Relaxed structures: Zn6S2Se3Te

In Zn6S2Se3Te, every Zn atom was replaced by Mg, Cd or Hg. Each began in the structure of Zn6S2Se3Te, and the atoms and the lattice relaxed within its symmetry.

Mg6S2Se3Te (P3m1), relaxed in r2SCAN (VASP):
{"group": "P3m1", "cell": {"a": 4.196, "c": 20.504}, "sites": [["Mg", "1a", 0, 0, 0.1525], ["Mg", "1a", 0, 0, 0.8334], ["Mg", "1b", "1/3", "2/3", 0.001], ["Mg", "1b", "1/3", "2/3", 0.4999], ["Mg", "1c", "2/3", "1/3", 0.3465], ["Mg", "1c", "2/3", "1/3", 0.6662], ["S", "1b", "1/3", "2/3", 0.1199], ["S", "1c", "2/3", "1/3", 0.4659], ["Se", "1a", 0, 0, 0.9591], ["Se", "1b", "1/3", "2/3", 0.6253], ["Se", "1c", "2/3", "1/3", 0.7919], ["Te", "1a", 0, 0, 0.2885]]}

Mg6S2Se3Te (P3m1), relaxed in PBEsol (VASP):
{"group": "P3m1", "cell": {"a": 4.192, "c": 20.46}, "sites": [["Mg", "1a", 0, 0, 0.1521], ["Mg", "1a", 0, 0, 0.8335], ["Mg", "1b", "1/3", "2/3", 0.0013], ["Mg", "1b", "1/3", "2/3", 0.4994], ["Mg", "1c", "2/3", "1/3", 0.3466], ["Mg", "1c", "2/3", "1/3", 0.6659], ["S", "1b", "1/3", "2/3", 0.1204], ["S", "1c", "2/3", "1/3", 0.4662], ["Se", "1a", 0, 0, 0.9595], ["Se", "1b", "1/3", "2/3", 0.625], ["Se", "1c", "2/3", "1/3", 0.7919], ["Te", "1a", 0, 0, 0.2882]]}

Cd6S2Se3Te (P3m1), relaxed in r2SCAN (VASP):
{"group": "P3m1", "cell": {"a": 4.33, "c": 21.218}, "sites": [["Cd", "1a", 0, 0, 0.1557], ["Cd", "1a", 0, 0, 0.8335], ["Cd", "1b", "1/3", "2/3", 0.0011], ["Cd", "1b", "1/3", "2/3", 0.4988], ["Cd", "1c", "2/3", "1/3", 0.345], ["Cd", "1c", "2/3", "1/3", 0.6662], ["S", "1b", "1/3", "2/3", 0.1213], ["S", "1c", "2/3", "1/3", 0.4646], ["Se", "1a", 0, 0, 0.9588], ["Se", "1b", "1/3", "2/3", 0.6244], ["Se", "1c", "2/3", "1/3", 0.7915], ["Te", "1a", 0, 0, 0.2892]]}

Cd6S2Se3Te (P3m1), relaxed in PBEsol (VASP):
{"group": "P3m1", "cell": {"a": 4.289, "c": 21.085}, "sites": [["Cd", "1a", 0, 0, 0.1551], ["Cd", "1a", 0, 0, 0.8337], ["Cd", "1b", "1/3", "2/3", 0.0012], ["Cd", "1b", "1/3", "2/3", 0.4989], ["Cd", "1c", "2/3", "1/3", 0.3455], ["Cd", "1c", "2/3", "1/3", 0.6664], ["S", "1b", "1/3", "2/3", 0.1215], ["S", "1c", "2/3", "1/3", 0.4645], ["Se", "1a", 0, 0, 0.9589], ["Se", "1b", "1/3", "2/3", 0.6242], ["Se", "1c", "2/3", "1/3", 0.7915], ["Te", "1a", 0, 0, 0.2888]]}

Hg6S2Se3Te (P3m1), relaxed in r2SCAN (VASP):
{"group": "P3m1", "cell": {"a": 4.362, "c": 21.437}, "sites": [["Hg", "1a", 0, 0, 0.1568], ["Hg", "1a", 0, 0, 0.8337], ["Hg", "1b", "1/3", "2/3", 0.0011], ["Hg", "1b", "1/3", "2/3", 0.4986], ["Hg", "1c", "2/3", "1/3", 0.345], ["Hg", "1c", "2/3", "1/3", 0.6665], ["S", "1b", "1/3", "2/3", 0.1216], ["S", "1c", "2/3", "1/3", 0.4637], ["Se", "1a", 0, 0, 0.9586], ["Se", "1b", "1/3", "2/3", 0.6239], ["Se", "1c", "2/3", "1/3", 0.7912], ["Te", "1a", 0, 0, 0.2894]]}

Hg6S2Se3Te (P3m1), relaxed in PBEsol (VASP):
{"group": "P3m1", "cell": {"a": 4.326, "c": 21.27}, "sites": [["Hg", "1a", 0, 0, 0.1567], ["Hg", "1a", 0, 0, 0.8337], ["Hg", "1b", "1/3", "2/3", 0.0013], ["Hg", "1b", "1/3", "2/3", 0.4983], ["Hg", "1c", "2/3", "1/3", 0.3451], ["Hg", "1c", "2/3", "1/3", 0.6664], ["S", "1b", "1/3", "2/3", 0.1218], ["S", "1c", "2/3", "1/3", 0.4637], ["Se", "1a", 0, 0, 0.9587], ["Se", "1b", "1/3", "2/3", 0.6238], ["Se", "1c", "2/3", "1/3", 0.7912], ["Te", "1a", 0, 0, 0.2893]]}
